Computed properties of Sc2TaNbO8 (C2)

This crystal was built from YTaO4 (P-4m2; itself made from HfO2 by substitution) by replacing Y by Sc, then relaxing it anew from a structure of space group C2/c, then replacing 50% of the Ta by Nb in an ordered pattern.

We optimised the atoms and lattice with plane-wave PBE, keeping the symmetry. We then ran the hybrid HSE06 on the result. For comparison we relaxed it with the machine-learned potential MACE-MPA-0 and r2SCAN.

Computing times, on virtual CPUs of a shared Intel Xeon (Granite Rapids) server
Method | k-points | One run
PBE | 6×6×7 | 3.3 min on 1 CPU
r2SCAN | 6×6×7 | 89 s on 1 CPU
HSE06 | 3×3×4 | 5.2 min on 1 CPU
MACE-MPA-0 | n/a | under 1 s on 1 CPU
One run is the wall time to compute the 12-atom cell from scratch, at fixed geometry with those k-points, plus any analysis of its bands, orbitals and charges, which differs between methods.

In PBE, the valence edge lies off the points of symmetry and was only roughly located, which at times puts the hole mass 10% or more off.

The crystal is monoclinic, C2 (No. 5), with a = 6.822 Å, b = 10.737 Å, c = 4.967 Å, β = 131.9°. Its sites are O 4c (0.254, 0.4655, 0.519), 4c (0.177, 0.2110, 0.422), 4c (0.244, 0.5350, 0.012), 4c (0.322, 0.2899, 0.080); Sc 2a (0, 0.3691, 0), 2b (0, 0.6322, 1/2); Nb 2a (0, 0.8918, 0); Ta 2b (0, 0.1042, 1/2). Sc has 8 O at 2.13 to 2.45 Å; Ta has 6 O at 1.88 to 2.29 Å; Nb has 6 O at 1.86 to 2.36 Å.

Property | Method and value
Band gap (eV) | PBE gives 3.34, HSE06 gives 4.89, r2SCAN gives 3.80
Formation energy (eV/atom) | PBE gives −3.080, MACE-MPA-0 gives −3.223, r2SCAN gives −3.386
Volume per atom (Å³) | PBE gives 11.28, MACE-MPA-0 gives 11.41, r2SCAN gives 10.98
Bulk modulus (GPa) | PBE gives 150, MACE-MPA-0 gives 145
Harmonic-mean electron mass (m_e) | PBE gives 2.212, r2SCAN gives 2.349
Harmonic-mean hole mass (m_e) | PBE gives 2.26

In PBE the gap is indirect; the valence edge is mainly O p; the conduction edge is mainly Nb d and Sc d.

At 0 K, PBE finds no imaginary vibration at the zone centre.